Relaxed structures: Cd2HgZn2S5

The amount of Bi in Cd2HgZn2S5 was varied, by putting it in place of one S atom (next to 4 Zn) in cells of 30 and 10 atoms. In each cell the atoms and the lattice relaxed.

Bi substituting for S (next to 4 Zn) in Cd2HgZn2S5 (R3m), 6.67% Bi, spin-polarized, relaxed in PBE (VASP):
30
Lattice="-6.1847 3.5715 0.0002 6.1841 3.5704 -0.0003 -2.0607 -1.1898 -16.7199" pbc="T T T"
S -2.077 1.182 -16.009
S 2.061 1.206 -15.967
S 0.013 4.753 -15.967
Hg -2.062 1.19 -13.446
Hg 2.062 1.193 -13.374
Hg 0.002 4.76 -13.374
S -0.014 0.008 -12.441
S -2.062 3.556 -12.441
S 2.076 3.579 -12.434
Cd -0.023 0.014 -9.872
Cd -2.061 3.544 -9.872
Cd 2.086 3.585 -9.867
S -4.155 2.401 -8.961
S 0.032 2.399 -8.963
S -2.061 5.914 -8.961
Zn -4.318 2.497 -6.574
Zn 0.198 2.495 -6.578
Zn -2.058 5.725 -6.575
Bi -2.06 1.191 -5.963
S 2.062 1.192 -5.851
S 0.002 4.761 -5.851
Zn 2.061 1.19 -3.496
Zn -0.001 4.761 -3.496
Zn -2.063 1.189 -3.186
S -6.167 3.559 -2.749
S -2.064 3.593 -2.749
S 2.042 3.56 -2.748
Cd -6.165 3.546 -0.166
Cd -2.074 3.601 -0.166
Cd 2.05 3.564 -0.165

Bi substituting for S (next to 4 Zn) in Cd2HgZn2S5 (R3m), 20% Bi, relaxed in PBE (VASP):
10
Lattice="2.0567 3.5623 0 -2.0567 3.5623 0 0 -2.3749 17.7796" pbc="T T T"
S 0 2.375 0.918
Hg 0 2.375 3.479
S 0 4.75 4.48
Cd 0 4.75 7.02
S 0 0 7.973
Zn 0 0 10.279
Bi 0 2.375 11.72
Zn 0 2.375 14.511
S 0 4.75 15.195
Cd 0 4.75 17.767
